Relaxed structures from a DFT study of C on O's site in YOF (R-3m)

They can include metastable forms and reference structures, such as a clean host or a free molecule. Learned potentials proposed many of the starting structures, and made any amorphous part.

A periodic cell (CF22O21Y22, charge -2), relaxed in r2SCAN:
66
Lattice="7.5924 -6.5752 0 -7.5924 -2.1917 6.2998 -1.8981 -7.6711 -6.2998" pbc="T T T"
F 0.138 -8.841 -5.72
Y 1.894 -9.864 -4.561
Y -1.897 -9.811 -4.556
Y 3.837 -13.171 -4.549
O 0.019 -10.977 -4.005
O 3.802 -10.923 -3.999
C -1.897 -7.669 -4.029
O 1.932 -7.679 -4.008
O -0.004 -13.15 -2.283
O -5.704 -9.867 -2.292
O 1.881 -9.865 -2.3
O 5.694 -9.852 -2.275
O -1.901 -9.944 -2.242
O -3.893 -6.523 -2.221
O 0.084 -6.52 -2.222
Y -3.781 -10.959 -1.751
Y -1.903 -7.667 -1.814
Y -0.015 -10.95 -1.742
Y 3.782 -10.958 -1.741
Y -5.694 -7.667 -1.733
Y 1.893 -7.669 -1.747
Y 5.693 -7.673 -1.726
Y 0.003 -4.386 -1.729
F -5.624 -12.081 -0.739
F -1.902 -12.043 -0.691
F -7.589 -8.77 -0.693
F -3.806 -8.783 -0.687
F 0.008 -8.769 -0.679
F 3.738 -8.792 -0.717
F -1.914 -5.466 -0.68
F 1.96 -5.468 -0.664
F 0.004 -2.188 -0.692
F 1.843 -12.012 -0.643
F -1.889 -14.119 0.602
F 5.561 -7.739 0.585
F -3.787 -10.951 0.676
F -0.025 -10.937 0.697
F 1.89 -7.675 0.68
F -5.646 -7.634 0.663
F -3.807 -4.387 0.684
F 0.007 -4.44 0.653
F 3.779 -4.348 0.662
F -1.899 -7.669 0.754
Y -1.901 -12.066 1.743
Y -7.636 -8.786 1.75
Y -3.797 -8.763 1.729
Y -0.01 -8.764 1.729
Y 3.8 -8.762 1.738
Y -5.701 -5.48 1.738
Y -1.885 -5.482 1.724
Y 1.91 -5.47 1.734
O -1.903 -9.864 2.296
O 1.888 -9.865 2.286
O -3.798 -6.563 2.3
O 0.018 -6.579 2.292
O 3.766 -6.591 2.295
O -7.588 -6.535 2.302
O -1.926 -3.309 2.285
O -3.784 -8.76 4.006
O 0 -8.769 4.003
O -5.681 -5.475 4.02
O -1.87 -5.498 3.991
Y -3.78 -6.572 4.569
Y 0.011 -6.574 4.578
Y -5.691 -3.286 4.573
F -1.896 -7.667 5.603

A periodic cell (CF22O21Y22, atomic moments summing to 1.4 μB), relaxed in r2SCAN:
66
Lattice="7.5924 -6.5752 0 -7.5924 -2.1917 6.2998 -1.8981 -7.6711 -6.2998" pbc="T T T"
F 0.078 -8.809 -5.688
Y 3.685 -13.103 -4.562
Y -1.885 -9.957 -4.602
Y 1.884 -9.848 -4.573
C -1.892 -7.676 -4.057
O -0.003 -10.985 -4.008
O 3.774 -10.931 -4.011
O 1.931 -7.658 -4.007
O -0.011 -13.149 -2.283
O -5.685 -9.855 -2.298
O 5.693 -9.866 -2.296
O -1.901 -9.848 -2.309
O 1.877 -9.85 -2.303
O -0.004 -6.558 -2.3
O -3.83 -6.542 -2.272
Y 0.003 -4.381 -1.752
Y -3.793 -10.956 -1.741
Y -0.004 -10.949 -1.738
Y 3.782 -10.943 -1.735
Y -5.7 -7.663 -1.732
Y -1.915 -7.661 -1.673
Y 1.894 -7.667 -1.731
Y 5.697 -7.673 -1.722
F -5.65 -12.06 -0.714
F -1.899 -12.035 -0.69
F 1.878 -12.03 -0.681
F -7.569 -8.758 -0.678
F -3.786 -8.767 -0.684
F -0.012 -8.753 -0.68
F 3.769 -8.779 -0.701
F -1.905 -5.481 -0.678
F 1.894 -5.487 -0.695
F 0.002 -2.211 -0.68
F 5.647 -7.7 0.643
F -1.895 -14.231 0.686
F -3.787 -10.947 0.683
F -0.002 -10.944 0.685
F -1.897 -7.674 0.692
F 1.895 -7.674 0.68
F -5.642 -7.646 0.663
F -3.797 -4.381 0.686
F 0 -4.416 0.673
F 3.746 -4.361 0.665
Y -1.897 -12.059 1.731
Y -3.768 -8.771 1.745
Y 0.011 -8.776 1.748
Y 3.808 -8.767 1.731
Y -7.479 -8.732 1.709
Y -5.682 -5.46 1.732
Y -1.903 -5.493 1.744
Y 1.876 -5.497 1.739
O -1.886 -9.863 2.298
O 1.907 -9.855 2.291
O -7.568 -6.552 2.279
O -3.791 -6.576 2.296
O -0.004 -6.588 2.299
O 3.764 -6.573 2.293
O -1.898 -3.313 2.286
O -3.787 -8.768 4.015
O 0.007 -8.771 4.026
O -5.687 -5.472 4.008
O -1.887 -5.486 4.009
Y -3.794 -6.573 4.564
Y -0.003 -6.579 4.584
Y -5.679 -3.288 4.571
F -1.912 -7.662 5.63

A periodic cell (CF22O21Y22, charge +2, atomic moments summing to 1.4 μB), relaxed in r2SCAN:
66
Lattice="7.5924 -6.5752 0 -7.5924 -2.1917 6.2998 -1.8981 -7.6711 -6.2998" pbc="T T T"
F 0.037 -8.707 -5.657
Y 3.736 -13.108 -4.599
Y 1.879 -9.828 -4.555
Y -1.883 -9.921 -4.54
O 3.762 -10.987 -4.038
O 0.008 -10.927 -3.983
O 1.872 -7.588 -3.924
C -1.689 -7.521 -3.823
O -0.789 -6.994 -2.966
O -0.016 -13.114 -2.31
O 1.938 -9.887 -2.281
O 5.668 -9.858 -2.297
O -5.661 -9.846 -2.308
O -3.789 -6.615 -2.256
O -1.929 -9.853 -2.247
Y -5.707 -7.64 -1.797
Y -3.81 -10.991 -1.714
Y 3.815 -11.001 -1.742
Y 0.003 -10.944 -1.717
Y 2.035 -7.785 -1.667
Y 5.742 -7.647 -1.707
Y -0.023 -4.226 -1.73
Y -2.109 -7.809 -1.387
F 1.497 -5.707 -1.023
F -7.539 -8.718 -0.784
F -5.658 -12.042 -0.661
F -1.91 -12.038 -0.67
F 1.884 -12.028 -0.695
F 3.848 -8.778 -0.654
F 0.007 -8.581 -0.717
F -1.716 -5.589 -0.716
F -0.003 -2.186 -0.684
F -3.883 -8.855 -0.578
F -5.592 -7.591 0.618
F -3.72 -4.429 0.638
F 3.628 -4.435 0.588
F -1.825 -14.228 0.653
F 0.001 -10.908 0.677
F 1.955 -7.642 0.687
F 0.061 -4.353 0.678
F -3.798 -10.958 0.781
F -1.934 -7.713 0.815
F 5.793 -7.626 0.763
Y -7.369 -8.617 1.43
Y -1.9 -12.052 1.733
Y 3.842 -8.752 1.743
Y -5.645 -5.438 1.733
Y -3.772 -8.786 1.845
Y 0.043 -8.768 1.772
Y -1.888 -5.477 1.75
Y 1.868 -5.475 1.754
O -1.863 -9.869 2.337
O 1.951 -9.848 2.273
O -7.521 -6.584 2.32
O -3.798 -6.574 2.315
O -0.002 -6.574 2.286
O 3.796 -6.541 2.274
O -1.872 -3.308 2.3
O 0.037 -8.755 4.025
O -1.908 -5.489 4.007
O -5.68 -5.436 4.038
O -3.756 -8.774 4.09
Y -3.792 -6.555 4.559
Y -0.015 -6.554 4.555
Y -5.647 -3.267 4.553
F -1.885 -7.637 5.649

A periodic cell (CF22O21Y22, charge -1, atomic moments summing to 0.7 μB), relaxed in r2SCAN:
66
Lattice="7.5924 -6.5752 0 -7.5924 -2.1917 6.2998 -1.8981 -7.6711 -6.2998" pbc="T T T"
F 0.091 -8.819 -5.697
Y -1.901 -9.904 -4.558
Y 1.884 -9.849 -4.564
Y 3.754 -13.123 -4.532
O 0.008 -10.983 -4.005
O 3.791 -10.922 -4.003
C -1.897 -7.667 -4.02
O 1.932 -7.662 -4.005
O -0.008 -13.151 -2.28
O -5.697 -9.862 -2.292
O -1.899 -9.911 -2.272
O 1.882 -9.858 -2.301
O 5.697 -9.852 -2.285
O -3.883 -6.528 -2.243
O 0.075 -6.527 -2.245
Y -1.903 -7.646 -1.786
Y -3.787 -10.957 -1.739
Y -0.008 -10.949 -1.734
Y 3.785 -10.946 -1.736
Y -5.703 -7.67 -1.725
Y 1.901 -7.667 -1.734
Y 5.696 -7.67 -1.725
Y 0.006 -4.375 -1.732
F -5.638 -12.069 -0.722
F -1.903 -12.044 -0.68
F 1.857 -12.013 -0.651
F -7.581 -8.767 -0.674
F -3.791 -8.772 -0.698
F 0.001 -8.76 -0.686
F 3.757 -8.785 -0.704
F -1.91 -5.475 -0.701
F 1.944 -5.47 -0.666
F 0.006 -2.196 -0.679
F -1.889 -14.188 0.631
F 5.613 -7.719 0.608
F -3.791 -10.945 0.682
F -0.019 -10.938 0.694
F -1.899 -7.666 0.69
F 1.895 -7.675 0.682
F -5.644 -7.638 0.665
F -3.793 -4.387 0.682
F -0.003 -4.439 0.657
F 3.774 -4.348 0.675
Y -1.899 -12.061 1.739
Y -3.78 -8.764 1.731
Y 0 -8.769 1.731
Y 3.807 -8.762 1.736
Y -5.685 -5.465 1.736
Y -1.894 -5.494 1.73
Y 1.894 -5.485 1.738
Y -7.553 -8.737 1.765
O -1.895 -9.858 2.292
O 1.899 -9.858 2.285
O -3.792 -6.57 2.299
O 0.005 -6.586 2.293
O 3.767 -6.582 2.295
O -7.576 -6.537 2.295
O -1.916 -3.316 2.291
O -3.782 -8.762 4.009
O 0.006 -8.772 4.014
O -5.68 -5.472 4.017
O -1.877 -5.493 4
Y -3.783 -6.573 4.57
Y 0.005 -6.577 4.581
Y -5.684 -3.285 4.574
F -1.902 -7.666 5.621

A periodic cell (CF22O21Y22, charge +1, atomic moments summing to 0.7 μB), relaxed in r2SCAN:
66
Lattice="7.5924 -6.5752 0 -7.5924 -2.1917 6.2998 -1.8981 -7.6711 -6.2998" pbc="T T T"
F -0.103 -8.698 -5.53
Y 3.634 -13.062 -4.84
Y 1.851 -9.818 -4.565
Y -1.927 -9.836 -4.526
O -0.03 -10.96 -4.026
O 3.749 -10.959 -3.998
O 1.886 -7.638 -4.009
C -2.176 -7.511 -3.771
O -3.18 -7.007 -2.862
O -0.018 -13.165 -2.27
O -5.707 -9.883 -2.31
O 1.887 -9.84 -2.297
O 5.712 -9.845 -2.305
O -1.861 -9.92 -2.223
O 0.059 -6.571 -2.197
Y 0.024 -11 -1.754
Y 3.831 -10.838 -1.755
Y 5.718 -7.667 -1.772
Y -3.799 -10.949 -1.722
Y -5.777 -7.768 -1.736
Y 1.945 -7.648 -1.73
Y -0.008 -4.381 -1.713
Y -1.686 -7.796 -1.501
F 2.26 -12.257 -1.008
F -5.752 -11.996 -0.674
F -1.926 -12.043 -0.679
F -7.577 -8.778 -0.697
F 3.787 -8.783 -0.742
F -3.804 -8.645 -0.693
F -2.06 -5.55 -0.728
F 1.926 -5.468 -0.68
F -0.001 -2.191 -0.659
F 0.098 -8.848 -0.581
F -1.923 -14.198 0.608
F 0.141 -11.122 0.577
F 5.587 -7.657 0.596
F -0.068 -4.421 0.65
F 3.718 -4.299 0.6
F -3.823 -10.93 0.674
F 1.933 -7.653 0.702
F -5.746 -7.631 0.676
F -3.843 -4.336 0.683
F -1.859 -7.674 0.786
Y -1.894 -12.078 1.705
Y -3.801 -8.767 1.724
Y 3.787 -8.751 1.735
Y -1.92 -5.452 1.737
Y 1.86 -5.466 1.725
Y -7.629 -8.751 1.798
Y 0.035 -8.759 1.78
Y -5.697 -5.492 1.754
O -1.855 -9.895 2.238
O 1.888 -9.868 2.315
O -7.616 -6.59 2.322
O -3.807 -6.568 2.268
O -0.008 -6.558 2.296
O 3.77 -6.51 2.316
O -1.901 -3.255 2.291
O -3.774 -8.764 3.975
O -0.001 -8.753 4.025
O -5.72 -5.483 3.994
O -1.928 -5.44 3.997
Y -3.826 -6.553 4.516
Y -0.019 -6.548 4.555
Y -5.718 -3.298 4.582
F -1.935 -7.636 5.503

A periodic cell (CF22O21Y22, charge +3, atomic moments summing to 0.7 μB), relaxed in r2SCAN:
66
Lattice="7.5924 -6.5752 0 -7.5924 -2.1917 6.2998 -1.8981 -7.6711 -6.2998" pbc="T T T"
F -0.204 -8.653 -5.487
Y 3.671 -13.042 -4.814
Y -1.891 -9.972 -4.558
Y 1.853 -9.797 -4.532
O 3.718 -10.957 -4.076
O 1.966 -14.189 -3.952
O 0.034 -10.97 -3.998
O 1.789 -7.596 -3.884
C -1.989 -6.88 -3.395
O -0.798 -6.591 -2.664
O -3.159 -6.632 -2.604
O -0.019 -13.179 -2.294
O -5.68 -9.904 -2.287
O -1.86 -9.856 -2.277
O 5.677 -9.883 -2.338
O 1.962 -9.895 -2.242
Y 3.877 -10.966 -1.759
Y -5.768 -7.76 -1.759
Y 5.756 -7.687 -1.759
Y -0.062 -4.343 -1.771
Y -3.814 -11.002 -1.71
Y 0.059 -11.024 -1.748
Y 2.077 -7.785 -1.645
Y -1.884 -7.945 -1.266
F 2.154 -12.243 -0.926
F 1.556 -5.707 -0.946
F -1.907 -11.998 -0.692
F -7.552 -8.789 -0.748
F 3.919 -8.771 -0.655
F -3.864 -8.698 -0.669
F -0.02 -2.25 -0.706
F -5.773 -12.034 -0.6
F 0.112 -8.632 -0.643
F -1.881 -5.535 -0.558
F -1.888 -14.218 0.533
F 3.635 -4.497 0.539
F 0.134 -10.961 0.58
F -3.855 -10.887 0.711
F -5.702 -7.662 0.659
F 2.025 -7.655 0.729
F -3.819 -4.368 0.665
F 0.052 -4.362 0.706
F 5.884 -7.58 0.8
F -1.912 -7.749 0.89
Y -7.536 -8.639 1.533
Y -1.912 -12.062 1.685
Y -5.663 -5.462 1.732
Y 1.877 -5.502 1.745
Y -3.829 -8.792 1.825
Y 0.065 -8.796 1.802
Y 3.844 -8.778 1.765
Y -1.914 -5.476 1.758
O -1.855 -9.91 2.285
O 1.943 -9.866 2.323
O -3.816 -6.592 2.284
O -0.006 -6.584 2.27
O -7.575 -6.547 2.259
O -1.874 -3.305 2.312
O -3.755 -8.8 4.039
O 0.028 -8.772 4.026
O -5.722 -5.497 4.005
O -1.949 -5.476 4.037
Y -3.84 -6.575 4.522
Y -0.037 -6.568 4.519
Y -5.693 -3.328 4.569
F -1.918 -7.682 5.543

A periodic cell (CF22O21Y22, charge +6), relaxed in r2SCAN:
66
Lattice="7.5924 -6.5752 0 -7.5924 -2.1917 6.2998 -1.8981 -7.6711 -6.2998" pbc="T T T"
F 0.027 -8.812 -5.575
Y 3.575 -12.952 -4.865
Y 1.86 -9.797 -4.492
O -1.946 -7.514 -4.511
O 2.02 -14.142 -3.866
O 3.727 -11.007 -3.948
O 1.812 -7.605 -3.881
O -0.042 -10.949 -3.803
C -2.324 -7.8 -3.335
O -1.907 -8.892 -2.772
O -3.087 -6.975 -2.673
O -5.628 -9.86 -2.25
O 5.719 -9.815 -2.32
O 1.992 -9.835 -2.221
O 3.733 -6.515 -2.152
O 0.069 -13.191 -2.101
F 0.035 -6.568 -2.023
Y -0.034 -4.237 -1.782
Y 3.896 -10.805 -1.68
Y -5.676 -7.769 -1.659
Y 5.721 -7.62 -1.696
Y 0.282 -11.078 -1.58
Y -3.858 -10.967 -1.6
Y 2.025 -7.768 -1.632
F 2.286 -12.198 -0.875
Y -1.704 -7.608 -0.932
F -1.803 -11.261 -0.827
F -7.512 -8.807 -0.654
F 3.85 -8.768 -0.65
F -0.007 -2.206 -0.729
F -5.651 -12.042 -0.623
F 0.039 -8.838 -0.572
F -3.618 -8.687 -0.58
F -1.899 -5.464 -0.619
F 0.287 -4.52 0.528
F -1.896 -13.961 0.553
F 1.976 -7.427 0.636
F 3.525 -4.464 0.57
F 0.186 -11.076 0.745
F 5.7 -7.661 0.699
F -5.601 -7.647 0.704
F -3.84 -10.935 0.809
F -3.683 -4.322 0.766
F -1.827 -7.641 1.132
Y 0.115 -2.408 1.48
Y -7.428 -8.654 1.554
Y -1.882 -11.988 1.732
Y 3.919 -8.738 1.786
Y -5.586 -5.458 1.808
Y -3.798 -8.765 1.902
Y 0.112 -8.804 1.903
Y -1.833 -5.409 1.91
Y 1.933 -5.494 1.958
O 2.012 -9.838 2.348
O -7.559 -6.651 2.348
O -1.862 -9.845 2.352
O 0.072 -6.556 2.382
O -3.726 -6.527 2.358
O -1.688 -3.233 2.406
O 0.067 -8.784 4.094
O -5.674 -5.537 4.088
O -1.811 -5.408 4.126
Y 0.047 -6.618 4.598
Y -3.71 -6.484 4.557
Y -5.63 -3.306 4.606
F -1.885 -7.629 5.552

A periodic cell (CF22O21Y22, charge +5, atomic moments summing to 0.8 μB), relaxed in r2SCAN:
66
Lattice="7.5924 -6.5752 0 -7.5924 -2.1917 6.2998 -1.8981 -7.6711 -6.2998" pbc="T T T"
F 0.038 -8.808 -5.597
Y 3.599 -13.023 -4.827
Y 1.867 -9.805 -4.513
O -1.949 -7.502 -4.472
O 3.746 -11.014 -3.992
O 1.955 -14.176 -3.932
O 1.791 -7.607 -3.869
O -0.056 -10.919 -3.805
C -2.232 -7.686 -3.194
O -2.114 -8.975 -2.721
O -3.276 -6.964 -2.632
O -5.616 -9.851 -2.275
O 5.717 -9.812 -2.324
O 2.016 -9.869 -2.248
O 0.094 -13.187 -2.138
O 3.755 -6.518 -2.145
Y -3.81 -10.915 -1.663
Y 3.912 -10.88 -1.729
Y -5.609 -7.75 -1.713
Y 5.73 -7.617 -1.707
F 0.223 -6.48 -1.721
Y -0.022 -4.212 -1.741
Y 0.28 -11.077 -1.595
Y 2.061 -7.798 -1.63
Y -1.681 -7.612 -0.997
F 2.247 -12.185 -0.86
F -1.801 -11.388 -0.823
F -7.485 -8.799 -0.676
F 3.864 -8.815 -0.664
F -0.006 -2.169 -0.714
F -5.618 -12.013 -0.65
F 0.036 -8.895 -0.59
F -1.891 -5.45 -0.626
F -3.623 -8.691 -0.519
F -1.828 -13.963 0.539
F 1.954 -7.474 0.635
F 0.256 -4.457 0.568
F 3.543 -4.443 0.571
F 0.173 -11.104 0.75
F 5.672 -7.661 0.675
F -5.621 -7.641 0.701
F -3.721 -4.36 0.75
F -3.834 -10.93 0.807
F -1.82 -7.634 1.102
Y -7.477 -8.667 1.545
Y 0.071 -2.306 1.534
Y -1.883 -11.999 1.727
Y 3.894 -8.758 1.757
Y -5.598 -5.481 1.815
Y -3.807 -8.763 1.887
Y 0.106 -8.792 1.889
Y 1.915 -5.472 1.928
Y -1.837 -5.417 1.876
O 1.996 -9.852 2.345
O -1.859 -9.843 2.342
O -1.739 -3.26 2.346
O -7.56 -6.673 2.39
O 0.073 -6.551 2.37
O -3.729 -6.538 2.364
O 0.071 -8.767 4.082
O -5.658 -5.522 4.104
O -1.799 -5.392 4.102
Y 0.064 -6.591 4.587
Y -3.684 -6.471 4.563
Y -5.615 -3.287 4.6
F -1.862 -7.611 5.564

A periodic cell (CF22O21Y22, charge +6), relaxed in r2SCAN:
66
Lattice="7.5924 -6.5752 0 -7.5924 -2.1917 6.2998 -1.8981 -7.6711 -6.2998" pbc="T T T"
F -0.324 -8.698 -5.463
Y 3.538 -13.266 -4.93
Y 1.795 -9.813 -4.62
O 3.949 -11.002 -4.374
O 0.043 -11.017 -4.049
O 1.891 -7.733 -4.023
O 1.983 -14.264 -3.878
C 4.591 -11.392 -3.322
O -3.181 -6.014 -2.864
O 5.293 -10.51 -2.677
O -1.857 -9.715 -2.438
O -0.115 -6.697 -2.427
O -0.012 -13.161 -2.289
O 2.049 -9.956 -2.287
O -5.72 -9.931 -2.19
Y 0.023 -10.974 -1.833
Y 1.905 -7.702 -1.76
Y -3.802 -10.967 -1.744
Y 5.723 -7.573 -1.741
Y 0.037 -4.555 -1.72
Y -5.865 -7.792 -1.64
Y -1.748 -7.752 -1.45
Y 3.616 -10.851 -1.1
F -3.805 -8.394 -0.892
F -0.381 -2.49 -0.875
F -1.846 -12.041 -0.778
F 2.057 -12.263 -0.705
F -7.596 -8.783 -0.663
F 0.08 -8.784 -0.671
F 1.811 -5.619 -0.735
F -5.78 -12.047 -0.578
F -2.041 -5.525 -0.553
F 4.1 -8.803 -0.536
F 0.182 -10.969 0.562
F -3.696 -10.84 0.599
F 3.728 -4.458 0.648
F 2.023 -7.753 0.719
F 0.011 -4.529 0.685
F -1.932 -14.739 0.834
F -1.857 -7.812 0.78
F -5.682 -7.729 0.753
F -1.539 -1.002 0.827
F -3.859 -4.399 1.001
Y -1.673 -11.863 1.41
Y -0.018 -2.497 1.642
Y -7.462 -8.711 1.657
Y -3.782 -8.801 1.776
Y 0.097 -8.784 1.804
Y 1.882 -5.573 1.751
Y -1.897 -5.571 1.854
Y -5.698 -5.533 1.865
Y -3.814 -2.24 1.912
O -3.805 -6.642 2.336
O 0.016 -6.631 2.342
O -7.652 -6.549 2.283
O -1.899 -3.351 2.313
O -1.798 -9.983 2.373
O 1.889 -9.912 2.409
O -3.813 -8.846 4.005
O 0.012 -8.783 4.085
O -5.76 -5.561 4.089
O -1.923 -5.481 4.089
Y -3.842 -6.593 4.557
Y -0.004 -6.599 4.57
Y -5.74 -3.353 4.629
F -1.972 -7.701 5.494

A periodic cell (CF22O21Y22, charge +4), relaxed in r2SCAN:
66
Lattice="7.5924 -6.5752 0 -7.5924 -2.1917 6.2998 -1.8981 -7.6711 -6.2998" pbc="T T T"
F -0.041 -8.791 -5.653
Y 3.713 -13.115 -4.643
Y 1.839 -9.871 -4.53
O 3.757 -11.012 -4.051
O -0.07 -10.974 -3.893
O 1.809 -7.634 -3.915
C -1.43 -7.686 -3.592
O -1.784 -8.796 -2.995
O -0.726 -6.866 -2.811
O 5.7 -9.907 -2.375
O -5.672 -9.896 -2.296
O 1.972 -9.923 -2.27
O -3.694 -6.64 -2.307
O 0.047 -13.19 -2.246
O 3.822 -6.665 -2.232
Y 0.009 -4.323 -1.854
Y 3.865 -10.994 -1.769
Y -5.642 -7.714 -1.813
Y 5.731 -7.7 -1.753
Y 0.179 -11.062 -1.659
Y 2.026 -7.823 -1.654
Y -3.963 -11.106 -1.634
Y -2.085 -7.558 -1.152
F 1.581 -5.713 -1.046
F -1.891 -11.617 -0.893
F -7.542 -8.791 -0.789
F -0.023 -2.279 -0.783
F 1.995 -12.096 -0.702
F -3.643 -8.985 -0.692
F -0.112 -8.726 -0.733
F -5.737 -12.096 -0.645
F 3.887 -8.816 -0.646
F -1.764 -5.467 -0.634
F -1.839 -14.191 0.609
F -5.504 -7.739 0.552
F 0.11 -4.47 0.621
F 3.643 -4.46 0.644
F 0.068 -10.981 0.672
F 1.926 -7.687 0.673
F -3.669 -4.419 0.724
F -3.868 -11.013 0.769
F -1.72 -1.089 0.79
F -1.91 -7.683 0.969
Y -7.378 -8.63 1.399
Y 0.033 -2.429 1.458
Y -1.898 -12.058 1.699
Y 3.884 -8.796 1.748
Y -5.598 -5.458 1.728
Y 0.061 -8.818 1.774
Y 1.884 -5.535 1.798
Y -3.8 -8.847 1.857
Y -1.883 -5.494 1.878
O -7.487 -6.615 2.228
O -1.868 -9.913 2.292
O 1.973 -9.868 2.271
O -3.8 -6.628 2.34
O 0.02 -6.598 2.328
O 3.829 -6.59 2.264
O -1.74 -3.319 2.426
O 0.023 -8.802 4.014
O -5.686 -5.481 4.008
O -1.931 -5.564 4.104
Y -0.001 -6.641 4.549
Y -5.673 -3.312 4.524
Y -3.847 -6.653 4.58
F -1.897 -7.728 5.655

A periodic cell (CF22O21Y22, charge +4), relaxed in r2SCAN:
66
Lattice="7.5924 -6.5752 0 -7.5924 -2.1917 6.2998 -1.8981 -7.6711 -6.2998" pbc="T T T"
F -0.215 -8.616 -5.457
Y 3.49 -12.984 -5.044
Y -1.855 -9.991 -4.568
Y 1.847 -9.758 -4.512
O 3.682 -11.018 -4.072
O 1.972 -14.161 -3.981
O 0.058 -10.964 -3.976
O 1.785 -7.577 -3.86
C -2.568 -6.779 -3.343
O -1.301 -6.925 -3.077
O 0.031 -13.165 -2.27
O -5.619 -9.851 -2.286
O 5.653 -9.882 -2.33
O -1.838 -9.81 -2.281
O -3.376 -6.74 -2.272
O 1.984 -9.887 -2.241
Y -5.672 -7.699 -1.775
Y 5.78 -7.667 -1.768
Y -3.773 -10.972 -1.709
Y 0.079 -11.012 -1.722
Y 3.846 -10.934 -1.727
Y -0.028 -4.213 -1.733
Y 2.145 -7.798 -1.611
Y -1.817 -7.958 -1.16
F 1.182 -5.914 -1.159
F 2.079 -12.155 -0.823
F -1.887 -12.034 -0.667
F -7.489 -8.755 -0.747
F -1.667 -5.627 -0.653
F 0.004 -2.205 -0.691
F -5.727 -12.011 -0.59
F -3.776 -8.767 -0.582
F 3.964 -8.77 -0.63
F 0.166 -8.673 -0.626
F 3.425 -4.562 0.368
F -1.894 -14.345 0.611
F 0.104 -10.975 0.64
F -3.709 -4.401 0.621
F -5.636 -7.645 0.651
F 2.062 -7.607 0.716
F 0.105 -4.346 0.701
F -3.832 -10.924 0.776
F 5.931 -7.513 0.772
F -1.858 -7.742 0.966
Y -7.448 -8.622 1.486
Y -1.916 -12.08 1.705
Y -5.643 -5.451 1.711
Y -1.864 -5.46 1.737
Y -3.799 -8.797 1.844
Y 0.105 -8.803 1.826
Y 3.891 -8.745 1.765
Y 1.868 -5.508 1.794
O -3.786 -6.569 2.239
O -1.83 -9.918 2.303
O 2.012 -9.856 2.297
O -7.568 -6.603 2.315
O 0.024 -6.584 2.299
O -1.836 -3.283 2.296
O 0.084 -8.776 4.033
O -5.689 -5.456 3.998
O -1.9 -5.431 4
O -3.746 -8.766 4.058
Y -3.789 -6.506 4.428
Y 0.014 -6.556 4.524
Y -5.624 -3.284 4.559
F -1.896 -7.627 5.404

A periodic cell (CF22O21Y22, charge +3, atomic moments summing to 0.7 μB), relaxed in r2SCAN:
66
Lattice="7.5924 -6.5752 0 -7.5924 -2.1917 6.2998 -1.8981 -7.6711 -6.2998" pbc="T T T"
F -0.147 -8.711 -5.501
Y 3.642 -13.041 -4.807
Y 1.849 -9.815 -4.54
O 3.754 -10.976 -3.974
O 1.879 -7.628 -4.02
O -0.091 -10.968 -3.928
C -2.33 -7.73 -3.534
O -2.016 -8.934 -2.876
O -3.265 -6.98 -2.714
O -5.707 -9.85 -2.315
O 1.94 -9.805 -2.285
O 5.737 -9.831 -2.339
O 0.056 -13.203 -2.233
O 0.028 -6.569 -2.222
Y 5.713 -7.642 -1.788
Y 0.041 -4.356 -1.776
Y 0.225 -11.062 -1.709
Y -3.909 -10.953 -1.683
Y 3.87 -10.8 -1.748
Y -5.684 -7.756 -1.745
Y 1.953 -7.633 -1.727
Y -1.659 -7.519 -1.239
F 2.212 -12.173 -0.985
F -1.853 -11.587 -0.966
F 0.024 -2.199 -0.757
F -5.759 -11.953 -0.656
F -7.55 -8.785 -0.653
F 3.821 -8.756 -0.717
F 1.922 -5.467 -0.678
F -0.07 -8.931 -0.631
F -3.665 -8.756 -0.645
F -2.008 -5.421 -0.644
F -1.92 -14.164 0.62
F 0.149 -11.132 0.611
F 5.692 -7.696 0.592
F -5.672 -7.635 0.647
F -0.036 -4.427 0.627
F -3.807 -11.009 0.703
F 1.88 -7.683 0.666
F -3.811 -4.33 0.712
F 3.722 -4.285 0.652
F -1.846 -7.617 0.913
Y -0.04 -2.333 1.498
Y -1.876 -12.045 1.724
Y 3.811 -8.747 1.719
Y 1.879 -5.483 1.746
Y -3.797 -8.771 1.751
Y 0.061 -8.77 1.799
Y -7.569 -8.732 1.754
Y -5.651 -5.48 1.761
Y -1.913 -5.439 1.847
O -1.85 -9.879 2.238
O 1.917 -9.852 2.313
O -7.577 -6.603 2.294
O -3.785 -6.568 2.309
O 0.018 -6.535 2.327
O 3.805 -6.518 2.276
O -1.854 -3.268 2.359
O -3.781 -8.768 3.991
O 0.011 -8.728 4.03
O -5.685 -5.466 3.995
O -1.916 -5.439 4.096
Y -3.825 -6.57 4.552
Y 0.019 -6.56 4.557
Y -5.704 -3.27 4.557
F -1.924 -7.655 5.554
